Relaxed structures: MgHg3Se2Te2

In MgHg3Se2Te2, every Mg atom was replaced by Be or Cd. Each began in the structure of MgHg3Se2Te2, and the atoms and the lattice relaxed within its symmetry.

MgHg3Se2Te2 (Cmm2), relaxed in GAM (VASP):
{"group": "Cmm2", "cell": {"a": 9.242, "b": 9.251, "c": 6.53}, "sites": [["Hg", "2b", 0, 0.5, 0.9905], ["Hg", "4c", 0.25, 0.25, 0.4856], ["Mg", "2a", 0, 0, 0.0402], ["Se", "4d", 0.2454, 0, 0.2422], ["Te", "4e", 0, 0.2375, 0.7568]]}

BeHg3Se2Te2 (Cmm2), relaxed in GAM (VASP):
{"group": "Cmm2", "cell": {"a": 8.99, "b": 9.008, "c": 6.278}, "sites": [["Be", "2a", 0, 0, 0.9511], ["Hg", "2b", 0, 0.5, 0.0271], ["Hg", "4c", 0.25, 0.25, 0.5157], ["Se", "4e", 0, 0.2219, 0.7761], ["Te", "4d", 0.2167, 0, 0.2191]]}

CdHg3Se2Te2 (Cmm2), relaxed in GAM (VASP):
{"group": "Cmm2", "cell": {"a": 9.326, "b": 9.339, "c": 6.585}, "sites": [["Cd", "2a", 0, 0, 0.0246], ["Hg", "2b", 0, 0.5, 0.004], ["Hg", "4c", 0.25, 0.25, 0.4863], ["Se", "4d", 0.25, 0, 0.2482], ["Te", "4e", 0, 0.2461, 0.7512]]}

CdHg3Se2Te2 (Cmm2), held on the lattice of MgHg3Se2Te2, relaxed in GAM (VASP):
{"group": "Cmm2", "cell": {"a": 9.241, "b": 9.251, "c": 6.532}, "sites": [["Cd", "2a", 0, 0, 0.0253], ["Hg", "2b", 0, 0.5, 0.0037], ["Hg", "4c", 0.25, 0.25, 0.486], ["Se", "4d", 0.2495, 0.5, 0.2483], ["Te", "4e", 0, 0.2458, 0.7512]]}
